Orthorhombic Zn3Ge3P4Br4 from first principles

This crystal was built from Zn3Ge3P4Cl4 (Imm2; itself made from In3S4 by substitution) by replacing Cl by Br.

Structure relaxed by PBE in the program VASP.

Computing times, on virtual CPUs of a shared server
Method | k-points | One run
PBE (VASP) | 5×5×5 | 3.7 min on 4 CPUs
One run is the wall time to compute the 14-atom cell from scratch, at fixed geometry with those k-points, plus any analysis of its bands, orbitals and charges, which differs between methods.

A machine-learned potential finds that this structure, once disturbed, distorts and gains at least 115 meV per atom. The density of states is a broadened average over interpolated bands, and can be 20% or more from the value at the Fermi level itself. The formation energy's elemental references include the Br2 molecule and orthorhombic P.

{"space_group": "Imm2 (No. 44)", "abc_angstrom": [7.685, 7.778, 11.536], "angles": [90, 90, 90], "sites": [["P", "4c", 0.3488, 0, 0.35], ["P", "4c", 0.2097, 0, 0.8987], ["Br", "4d", 0, 0.2228, 0.5862], ["Br", "4d", 0, 0.2451, 0.1647], ["Zn", "2b", 0, 0.5, 0.3483], ["Zn", "4d", 0, 0.2268, 0.882], ["Ge", "4c", 0.2543, 0, 0.114], ["Ge", "2a", 0, 0, 0.4105]]}

Property | PBE
Formation energy (eV/atom) | −0.121
Volume per atom (Å³) | 24.63
Density of states within 0.4 eV of E_F (states/eV per atom) | 0.29

It has no band gap in PBE. The machine-learned potential SevenNet-0 has no result, as it relaxes the crystal to another structure.